Crystal record: W4MnFeB4 (P4/m)

This crystal was modelled from Mo4MnFeB4 (P4/m; itself made from W2MnB2 by substitution) by replacing Mo by W.

Structure relaxed by PBEsol in the program GPAW. Also run on that structure: r2SCAN (VASP). Relaxed separately: the machine-learned potential SevenNet-l3i5 and PBE (VASP).

Computing times, on virtual CPUs of a shared server
Method | k-points | One run
PBEsol (GPAW) | 6×6×11 | 2.3 min on 8 CPUs
PBE (VASP) | 6×6×11 | not given
r2SCAN (VASP) | 6×6×11 | not given
SevenNet-l3i5 | n/a | 1 s on 1 CPU
One run is the wall time to compute the 10-atom cell from scratch, at fixed geometry with those k-points, plus any analysis of its bands, orbitals and charges, which differs between methods.

The density of states is a broadened average over interpolated bands, and can be 20% or more from the value at the Fermi level itself. The formation energy's elemental references include antiferromagnetic fcc Mn. The spins were started parallel, and another order may lie lower.

Property | Method and value
Formation energy (eV/atom) | PBEsol gives −0.450, SevenNet-l3i5 gives −0.413, PBE gives −0.408
Spin moment per atom (μB) | PBEsol gives 0.36, r2SCAN gives 0.45, PBE gives 0.38
Volume per atom (Å³) | PBEsol gives 10.36, SevenNet-l3i5 gives 10.64, PBE gives 10.56
Bulk modulus (GPa) | SevenNet-l3i5 gives 314
Density of states at E_F (states/eV per atom) | PBEsol gives 0.44, r2SCAN gives 0.32, PBE gives 0.42

It has no band gap in PBEsol, and the states at the Fermi level are mainly W d, Fe d and Mn d.

At 0 K, SevenNet-l3i5 finds no imaginary vibration in a supercell of 20 atoms.

The crystal is tetragonal (P4/m). Its primitive cell in fractional coordinates:
a, b, c = 5.726, 5.726, 3.161 Å; α, β, γ = 90°, 90°, 90°
B 0.6154 0.1139 0
B 0.3846 0.8861 0
B 0.8861 0.6154 0
B 0.1139 0.3846 0
Mn 0 0 0
Fe 0.5 0.5 0
W 0.6773 0.8221 0.5
W 0.3227 0.1779 0.5
W 0.1779 0.6773 0.5
W 0.8221 0.3227 0.5